Relaxed structures: CsYCdSe3

One point defect at a time was put into CsYCdSe3: Se vacancy (4-fold site); Cd vacancy. The perfect cell has 36 atoms. Its lattice was held, and the atoms relaxed.

A neutral Se vacancy (4-fold site) in CsYCdSe3 (Cmcm), 36-atom cell, relaxed in PBEsol (VASP):
{"group": "Amm2", "cell": {"a": 10.975, "b": 12.662, "c": 15.857}, "sites": [["Cd", "2a", 0, 0, 0.8016], ["Cd", "2b", 0.5, 0, 0.8712], ["Cd", "4d", 0, 0.1181, 0.3082], ["Cd", "4e", 0.5, 0.1659, 0.3725], ["Cs", "2a", 0, 0, 0.0722], ["Cs", "2b", 0.5, 0, 0.5899], ["Cs", "4d", 0, 0.1686, 0.5846], ["Cs", "4e", 0.5, 0.168, 0.0854], ["Se", "2b", 0.5, 0, 0.2644], ["Se", "4c", 0.2022, 0, 0.7152], ["Se", "4c", 0.2937, 0, 0.9514], ["Se", "4d", 0, 0.1805, 0.8925], ["Se", "4e", 0.5, 0.1686, 0.7708], ["Se", "8f", 0.197, 0.1652, 0.2147], ["Se", "8f", 0.2929, 0.161, 0.4512], ["Y", "4c", 0.2623, 0, 0.3252], ["Y", "8f", 0.2462, 0.1695, 0.8324]]}

A neutral Cd vacancy in CsYCdSe3 (Cmcm), 36-atom cell, spin-polarized, relaxed in PBEsol (VASP):
{"group": "Amm2", "cell": {"a": 10.975, "b": 12.662, "c": 15.857}, "sites": [["Cd", "2b", 0.5, 0, 0.873], ["Cd", "4d", 0, 0.1697, 0.297], ["Cd", "4e", 0.5, 0.1698, 0.3731], ["Cs", "2a", 0, 0, 0.0752], ["Cs", "2b", 0.5, 0, 0.5886], ["Cs", "4d", 0, 0.1683, 0.5812], ["Cs", "4e", 0.5, 0.1656, 0.0891], ["Se", "2a", 0, 0, 0.3975], ["Se", "2b", 0.5, 0, 0.2735], ["Se", "4c", 0.1897, 0, 0.7211], ["Se", "4c", 0.2963, 0, 0.9545], ["Se", "4d", 0, 0.1487, 0.8788], ["Se", "4e", 0.5, 0.1649, 0.7692], ["Se", "8f", 0.2053, 0.1648, 0.2142], ["Se", "8f", 0.2937, 0.168, 0.4536], ["Y", "4c", 0.2493, 0, 0.334], ["Y", "8f", 0.2473, 0.1646, 0.8327]]}
